Relaxed structures: RuCoAl2

In RuCoAl2, one Ru atom in 8 was replaced by Cu or Zn. All runs used one cell of 32 atoms, in which the atoms and the lattice relaxed.

Cu substituting for Ru in RuCoAl2 (Fm-3m), 1 in 8, relaxed in PBE:
{"group": "Fm-3m", "cell": {"a": 11.731}, "sites": [["Al", "32f", 0.1251, 0.1251, 0.1251], ["Al", "32f", 0.1266, 0.1266, 0.3734], ["Co", "8c", 0.25, 0.25, 0.25], ["Co", "24e", 0, 0, 0.2527], ["Cu", "4b", 0, 0, 0.5], ["Ru", "4a", 0, 0, 0], ["Ru", "24d", 0, 0.25, 0.25]]}

Zn substituting for Ru in RuCoAl2 (Fm-3m), 1 in 8, relaxed in PBE:
{"group": "Fm-3m", "cell": {"a": 11.757}, "sites": [["Al", "32f", 0.1248, 0.1248, 0.1248], ["Al", "32f", 0.1283, 0.1283, 0.3717], ["Co", "8c", 0.25, 0.25, 0.25], ["Co", "24e", 0, 0, 0.2535], ["Ru", "4a", 0, 0, 0], ["Ru", "24d", 0, 0.25, 0.25], ["Zn", "4b", 0, 0, 0.5]]}
